Relaxed structures: H4AsF

In H4AsF, one F atom in 6 was replaced by O, S or Se. All runs used one cell of 36 atoms, in which the atoms and the lattice relaxed.

H4AsF (P63mc), relaxed in PBE (Quantum ESPRESSO):
{"group": "P6_3mc", "cell": {"a": 6.196, "c": 9.926}, "sites": [["As", "2b", "1/3", "2/3", 0.8611], ["F", "2b", "1/3", "2/3", 0.543], ["H", "2b", "1/3", "2/3", 0.6423], ["H", "6c", 0.0902, 0.5451, 0.9413]]}

H4AsF (P63mc), relaxed in RPBE (SIESTA) (doubtful: it relaxed to a cell whose proportions differ from the given one's by over 8%):
{"group": "P6_3mc", "cell": {"a": 5.952, "c": 10.627}, "sites": [["As", "2b", "1/3", "2/3", 0.143], ["F", "2b", "1/3", "2/3", 0.4401], ["H", "2b", "1/3", "2/3", 0.3476], ["H", "6c", 0.0783, 0.5392, 0.0664]]}

O substituting for F in H4AsF (P63mc), 1 in 6, spin-polarized, relaxed in PBE (Quantum ESPRESSO):
36
Lattice="-0.2298 -9.9573 -0.0007 10.7355 0.2727 -0.0023 -5.3698 -0.1357 9.4057" pbc="T T T"
H 3.347 -8.404 0.009
As 3.493 -6.243 0.014
H 4.83 -5.503 0.023
H 7.043 -3.405 0.044
F 7.015 -4.391 0.067
H 2.86 -5.419 1.134
H 7.737 -0.415 1.112
H 8.227 -5.289 1.968
H 2.372 -0.542 2.024
F 1.644 -4.525 3.032
F 8.637 -9.25 3.134
H 8.715 -8.266 3.113
As -1.876 -6.378 3.096
H -0.54 -5.637 3.084
H 1.673 -3.539 3.064
As 1.749 -1.371 3.147
H 0.468 -0.542 3.234
H -2.483 -5.552 4.23
H 2.474 -0.649 4.285
H 2.856 -5.552 5.136
H -2.762 -0.465 5.141
H 4.788 -5.487 6.244
H 3.516 -8.9 6.263
As 3.527 -6.362 6.252
F -3.615 -4.487 6.261
H -3.612 -3.514 6.263
As -3.467 -1.235 6.267
H 4.607 -0.238 6.269
O 3.672 0.07 6.269
H 2.864 -5.545 7.368
H -2.758 -0.467 7.391
H -2.482 -5.559 8.28
H 2.473 -0.64 8.257
H 0.465 -0.544 9.305
F -2.103 -9.524 9.401
As 1.747 -1.372 9.387

O substituting for F in H4AsF (P63mc), 1 in 6, spin-polarized, relaxed in RPBE (SIESTA) (doubtful: it relaxed to a cell whose proportions differ from the given one's by over 8%):
36
Lattice="-0.1505 -10.72 0.0009 10.5141 0.2133 -0.0348 -5.2876 -0.1067 8.877" pbc="T T T"
F 3.342 -9.948 0.027
H 3.389 -8.965 0.032
As 3.466 -6.798 0.01
H 4.79 -6 0.011
F 6.851 -4.592 0.027
H 6.872 -3.609 0.029
As 6.924 -1.433 0.026
H 5.627 -0.59 0.03
H 2.8 -5.961 1.126
H 7.609 -0.614 1.147
H 8.045 -5.859 1.771
H 2.345 -0.713 1.764
F 8.593 -9.842 2.892
H 8.638 -8.859 2.881
As -1.8 -6.904 2.924
H -0.475 -6.107 2.916
F 1.587 -4.694 2.869
H 1.605 -3.712 2.869
As 1.656 -1.535 2.879
H 0.362 -0.69 2.879
H 2.325 -0.763 4.041
H -2.433 -6.099 4.083
H 2.798 -6.076 4.76
H -2.618 -0.65 4.777
O 3.524 -10.441 5.904
H 3.581 -9.452 5.898
As 3.496 -6.885 5.887
H 4.743 -5.958 5.887
F 6.921 -4.494 5.862
H -3.551 -3.74 5.9
As -3.298 -1.469 5.909
H 4.61 -0.019 5.898
H 2.795 -6.073 7.011
H -2.612 -0.656 7.042
H -2.457 -6.103 7.727
H 2.305 -0.76 7.747

Se substituting for F in H4AsF (P63mc), 1 in 6, spin-polarized, relaxed in PBE (Quantum ESPRESSO):
{"group": "P31m", "cell": {"a": 11.148, "c": 9.95}, "sites": [["As", "1a", 0, 0, 0.5773], ["As", "2b", "1/3", "2/3", 0.6487], ["As", "3c", 0, 0.363, 0.1439], ["F", "2b", "1/3", "2/3", 0.965], ["F", "3c", 0, 0.37, 0.4627], ["H", "1a", 0, 0, 0.8577], ["H", "2b", "1/3", "2/3", 0.8657], ["H", "3c", 0, 0.1151, 0.4922], ["H", "3c", 0, 0.2396, 0.0744], ["H", "3c", 0, 0.3697, 0.364], ["H", "6d", 0.1172, 0.4737, 0.0586], ["H", "6d", 0.2095, 0.5576, 0.569], ["Se", "1a", 0, 0, 0.008]]}

Se substituting for F in H4AsF (P63mc), 1 in 6, spin-polarized, relaxed in RPBE (SIESTA) (doubtful: it relaxed to a cell whose proportions differ from the given one's by over 8%):
{"group": "P31m", "cell": {"a": 10.696, "c": 10.877}, "sites": [["As", "1a", 0, 0, 0.5903], ["As", "2b", "1/3", "2/3", 0.6485], ["As", "3c", 0, 0.3892, 0.15], ["F", "2b", "1/3", "2/3", 0.9385], ["F", "3c", 0, 0.3721, 0.4417], ["H", "1a", 0, 0, 0.8494], ["H", "2b", "1/3", "2/3", 0.848], ["H", "3c", 0, 0.1216, 0.5119], ["H", "3c", 0, 0.2635, 0.0788], ["H", "3c", 0, 0.3799, 0.352], ["H", "6d", 0.1228, 0.5085, 0.0724], ["H", "6d", 0.2053, 0.5494, 0.5738], ["Se", "1a", 0, 0, 0.9889]]}
